Relaxed structures: Ca4As2O

A uniaxial stress strained Ca4As2O along [001]. Positive strain is tensile. Indices refer to the conventional cell of the ordered crystal (I4/mmm). The atoms and the rest of the lattice relaxed, so that the only stress is the imposed one.

Ca4As2O (I4/mmm), -1% uniaxial strain along [001], relaxed in PBEsol (VASP):
{"group": "I4/mmm", "cell": {"a": 4.517, "c": 15.125}, "sites": [["As", "4e", 0, 0, 0.137], ["Ca", "4c", 0, 0.5, 0], ["Ca", "4e", 0, 0, 0.329], ["O", "2b", 0, 0, 0.5]]}

Ca4As2O (I4/mmm), +1% uniaxial strain along [001], relaxed in PBEsol (VASP):
{"group": "I4/mmm", "cell": {"a": 4.5, "c": 15.431}, "sites": [["As", "4e", 0, 0, 0.1371], ["Ca", "4c", 0, 0.5, 0], ["Ca", "4e", 0, 0, 0.3286], ["O", "2b", 0, 0, 0.5]]}

Ca4As2O (I4/mmm), +2% uniaxial strain along [001], relaxed in PBEsol (VASP):
{"group": "I4/mmm", "cell": {"a": 4.493, "c": 15.584}, "sites": [["As", "4e", 0, 0, 0.1371], ["Ca", "4c", 0, 0.5, 0], ["Ca", "4e", 0, 0, 0.3284], ["O", "2b", 0, 0, 0.5]]}

Ca4As2O (I4/mmm), +2% uniaxial strain along [001], other dimensions held, relaxed in PBEsol (VASP):
{"group": "I4/mmm", "cell": {"a": 4.509, "c": 15.584}, "sites": [["As", "4e", 0, 0, 0.137], ["Ca", "4c", 0, 0.5, 0], ["Ca", "4e", 0, 0, 0.3285], ["O", "2b", 0, 0, 0.5]]}
